Relaxed structures: Ba3ZrTi2O9

In Ba3ZrTi2O9, every Ti atom was replaced by Nb, Sn or Hf. Each began in the structure of Ba3ZrTi2O9, and the atoms and the lattice relaxed within its symmetry.

Ba3ZrHf2O9 (P4/mmm), held on the lattice of Ba3ZrTi2O9, relaxed in PBEsol (VASP):
{"group": "P4/mmm", "cell": {"a": 4.064, "c": 12.17}, "sites": [["Ba", "1d", 0.5, 0.5, 0.5], ["Ba", "2h", 0.5, 0.5, 0.1674], ["Hf", "2g", 0, 0, 0.3339], ["O", "1b", 0, 0, 0.5], ["O", "2f", 0, 0.5, 0], ["O", "2g", 0, 0, 0.168], ["O", "4i", 0, 0.5, 0.3338], ["Zr", "1a", 0, 0, 0]]}
